Relaxed structures: MgSnN2

In MgSnN2, a fraction x of the Sn atoms was replaced by Si. Every composition used one cell of 16 atoms with 4 of these sites, and the atoms and the lattice relaxed.

Mg2SnSiN4 (Pm), relaxed in PBE:
{"group": "Pm", "cell": {"a": 5.636, "b": 3.275, "c": 5.786, "beta": 108.11}, "sites": [["Mg", "1a", 0.4992, 0, 0.4796], ["Mg", "1b", 0.993, 0.5, 0.4951], ["N", "1a", 0.1284, 0, 0.3891], ["N", "1a", 0.5999, 0, 0.8853], ["N", "1b", 0.1601, 0.5, 0.8832], ["N", "1b", 0.6109, 0.5, 0.3211], ["Si", "1b", 0.5001, 0.5, 0.0159], ["Sn", "1a", 0.0083, 0, 0.0308]]}
